PbZrTe3 (P63/mmc)

This crystal was derived from BaZrSe3 (P63/mmc) by replacing Se by Te, then replacing Ba by Pb.

We optimised the atoms and lattice with plane-wave PBE in GPAW, keeping the symmetry. For comparison we relaxed it with the machine-learned potential PET-OMat-S.

Computing times, on virtual CPUs of a shared server
Method | k-points | One run
PBE (GPAW) | 5×5×5 | 2.6 min on 2 CPUs
r2SCAN (VASP) | 5×5×5 | not given
PET-OMat-S | n/a | under 1 s on 1 CPU
One run is the wall time to compute the 10-atom cell from scratch, at fixed geometry with those k-points, plus any analysis of its bands, orbitals and charges, which differs between methods.

A machine-learned potential finds that this structure, once disturbed, distorts and gains at least 205 meV per atom. The density of states is a broadened average over interpolated bands, and can be 20% or more from the value at the Fermi level itself.

Formation energy (eV/atom): PBE gives −0.385, PET-OMat-S gives −0.391
Volume per atom (Å³): PBE gives 32.55, PET-OMat-S gives 33.22
Density of states at E_F (states/eV per atom): PBE gives 0.43

It has no band gap in PBE, and the states at the Fermi level are mainly Te p and Zr d. With 6×6×6 k-points in place of 5×5×5, PBE gives a density of states at E_F of 0.48 states/eV per atom.

At 0 K, PET-OMat-S finds it unstable, with imaginary vibration at the zone centre (down to 82i cm⁻¹).

The crystal is hexagonal (P63/mmc). Its primitive cell in POSCAR format:
PbZrTe3
1.0
7.6947 0 0
-3.8473 6.6638 0
0 0 6.3484
Te Zr Pb
6 2 2
Direct
0.8186 0.6372 0.75
0.3628 0.1814 0.75
0.8186 0.1814 0.75
0.1814 0.3628 0.25
0.6372 0.8186 0.25
0.1814 0.8186 0.25
0 0 0
0 0 0.5
0.6667 0.3333 0.25
0.3333 0.6667 0.75